Trigonal CsK2BiF6 from first principles

This crystal was modelled from Rb3SbF6 (R3) by replacing 33.3% of the Rb by Cs in an ordered pattern, then replacing Sb by Bi, then replacing Rb by K.

The geometry is from r2SCAN (our DFT code, 500 eV cutoff) under symmetry constraints. Single-point runs followed with the hybrid HSE06 (VASP). Values from PBEsol (our DFT code) follow a separate relaxation.

Computing times, on virtual CPUs of a shared AMD EPYC server
Method | k-points | One run
r2SCAN (our DFT code) | 5×5×5 | 61 s on 1 CPU
PBEsol (our DFT code) | 5×5×5 | 41 s on 1 CPU
rMS-RPBEl (VASP) | 5×5×5 | not given
r2SCAN+D3(BJ)-ATM (our DFT code) | 5×5×5 | 36 s on 1 CPU
HSE06 (VASP) | 3×3×3 | not given
DD-PBE0 (our DFT code) | 3×3×3 | 98 s on 1 CPU
HSE06+BSE (VASP) | 4×4×4 | not given
One run is the wall time to compute the 10-atom cell from scratch, at fixed geometry with those k-points, plus any analysis of its bands, orbitals and charges, which differs between methods. One run of DD-PBE0 (our DFT code) leaves out the run for its permittivity. The time of a method with +BSE in its name includes its semilocal bands and screening, but not the run whose gap it borrows.

Spin-orbit coupling is left out of the properties listed below, though the crystal holds Bi.

Property | r2SCAN | HSE06 | PBEsol
Band gap (eV) | 5.36 | 6.29 | 4.89
Formation energy (eV/atom) | −2.840 | n/a | −2.660
Volume per atom (Å³) | 21.25 | n/a | 21.21
Mean static permittivity | 6.6 | n/a | 7.1
Bulk modulus (GPa) | n/a | n/a | 25
Harmonic-mean electron mass (m_e) | 1.507 | n/a | 1.430

In r2SCAN the gap is indirect; the valence edge is mainly F p and Bi s. rMS-RPBEl in the program VASP disagrees on the volume per atom, giving 23.89 Å³. The hybrid DD-PBE0 in our DFT code disagrees on the band gap, giving 8.81 eV. Excitons were added by the Bethe-Salpeter equation (HSE06+BSE, in VASP), on PBEsol bands moved rigidly to the gap of HSE06. In tests, such excitons' binding energies lay up to 35% above those of published calculations. The ions are held still. In a polar crystal their screening weakens the real binding, at times severalfold if it is well under 1 eV. The equation's k-mesh and limited bands can put its refractive index 5% off, or 10% near the absorption edge. HSE06's gap is often 1 to 3 eV too narrow in a wide-gap crystal, and about 1 eV in a thin film, which puts the excitons too low by as much, and an index up to 15% too high. In HSE06+BSE, the lowest direct exciton's binding energy is 2.01 eV, the lowest bright exciton's energy is 4.36 eV and the mean refractive index at 589 nm is 1.63. The binding energy counts from the smallest direct gap, and that exciton is bright.

At 0 K, r2SCAN finds no imaginary vibration at the zone centre.

The crystal is trigonal (R3). Its primitive cell in POSCAR format:
CsK2BiF6
1.0
3.3139 1.9133 5.5846
-3.3139 1.9133 5.5846
0 -3.8266 5.5846
F Cs K Bi
6 1 2 1
Direct
0.0344 0.4655 0.5849
0.5849 0.0344 0.4655
0.4655 0.5849 0.0344
0.8882 0.5559 0.0886
0.0886 0.8882 0.5559
0.5559 0.0886 0.8882
0.0004 0.0004 0.0004
0.2552 0.2552 0.2552
0.4752 0.4752 0.4752
0.7623 0.7623 0.7623